Relaxed structures: Ni6Ge2P

Biaxial strain was applied to Ni6Ge2P in the (0001) plane. Positive strain is tensile. Indices refer to the conventional cell of the ordered crystal (P-62m). The atoms and the rest of the lattice relaxed, so that the only stress is the imposed one.

Ni6Ge2P (P-62m), relaxed in PBEsol (VASP):
{"group": "P-62m", "cell": {"a": 6.099, "c": 3.173}, "sites": [["Ge", "2c", "1/3", "2/3", 0], ["Ni", "3f", 0, 0.748, 0], ["Ni", "3g", 0, 0.3846, 0.5], ["P", "1b", 0, 0, 0.5]]}

Ni6Ge2P (P-62m), -1% biaxial strain in the (0001) plane, relaxed in PBEsol (VASP):
{"group": "P-62m", "cell": {"a": 6.039, "c": 3.228}, "sites": [["Ge", "2c", "1/3", "2/3", 0], ["Ni", "3f", 0, 0.7497, 0], ["Ni", "3g", 0, 0.3858, 0.5], ["P", "1b", 0, 0, 0.5]]}

Ni6Ge2P (P-62m), +1% biaxial strain in the (0001) plane, relaxed in PBEsol (VASP):
{"group": "P-62m", "cell": {"a": 6.161, "c": 3.12}, "sites": [["Ge", "2c", "1/3", "2/3", 0], ["Ni", "3f", 0, 0.7459, 0], ["Ni", "3g", 0, 0.383, 0.5], ["P", "1b", 0, 0, 0.5]]}

Ni6Ge2P (P-62m), +2% biaxial strain in the (0001) plane, relaxed in PBEsol (VASP):
{"group": "P-62m", "cell": {"a": 6.222, "c": 3.059}, "sites": [["Ge", "2c", "1/3", "2/3", 0], ["Ni", "3f", 0, 0.743, 0], ["Ni", "3g", 0, 0.3812, 0.5], ["P", "1b", 0, 0, 0.5]]}

Ni6Ge2P (P-62m), +2% biaxial strain in the (0001) plane, other dimensions held, relaxed in PBEsol (VASP):
{"group": "P-62m", "cell": {"a": 6.222, "c": 3.173}, "sites": [["Ge", "2c", "1/3", "2/3", 0], ["Ni", "3f", 0, 0.7472, 0], ["Ni", "3g", 0, 0.3819, 0.5], ["P", "1b", 0, 0, 0.5]]}
